InGa2P2Sb (I-4m2)

InGa2P2Sb was derived from InGa2As2Sb (I-4m2; itself made from GaAs by substitution) by replacing As by P.

PBEsol: plane-wave DFT (VASP), gave the structure
HSE06: hybrid DFT (VASP), at the PBEsol geometry
PET-OMat-S: machine-learned potential, relaxed for itself
r2SCAN: meta-GGA DFT (VASP), relaxed for itself

Computing times, on virtual CPUs of a shared server
Method | k-points | One run
PBEsol (VASP) | 6×6×6 | 86 s on 1 CPU
r2SCAN (VASP) | 6×6×6 | 2.2 min on 1 CPU
HSE06 (VASP) | 3×3×3 | 3.2 min on 2 CPUs
PET-OMat-S | n/a | under 1 s on 1 CPU
One run is the wall time to compute the 6-atom cell from scratch, at fixed geometry with those k-points, plus any analysis of its bands, orbitals and charges, which differs between methods.

The formation energy's elemental references include orthorhombic P.

Band gap (eV): PBEsol gives 0.06, HSE06 gives 0.94, r2SCAN gives 0.44
Formation energy (eV/atom): PBEsol gives −0.191, PET-OMat-S gives −0.219
Volume per atom (Å³): PBEsol gives 24.53, PET-OMat-S gives 25.65, r2SCAN gives 24.77
Bulk modulus (GPa): PET-OMat-S gives 56
Highest TO phonon at Γ (cm⁻¹): PBEsol gives 329, PET-OMat-S gives 315, r2SCAN gives 338

The PBEsol gap is so narrow that the bands may be crossed or inverted.

At 0 K, PBEsol finds no imaginary vibration at the zone centre.

The crystal is tetragonal (I-4m2). Its primitive cell in POSCAR format:
InGa2P2Sb
1.0
-2.9027 0 -2.9027
2.9027 0 -2.9027
-2.9027 -8.7338 0
Ga P In Sb
2 2 1 1
Direct
0.8412 0.1588 0.3176
0.1588 0.8412 0.6824
0.0861 0.4139 0.8279
0.4139 0.0861 0.1721
0.5 0.5 0
0.75 0.75 0.5

In has 4 P at 2.54 Å; Ga has 2 P at 2.41 and 2 Sb at 2.60 Å.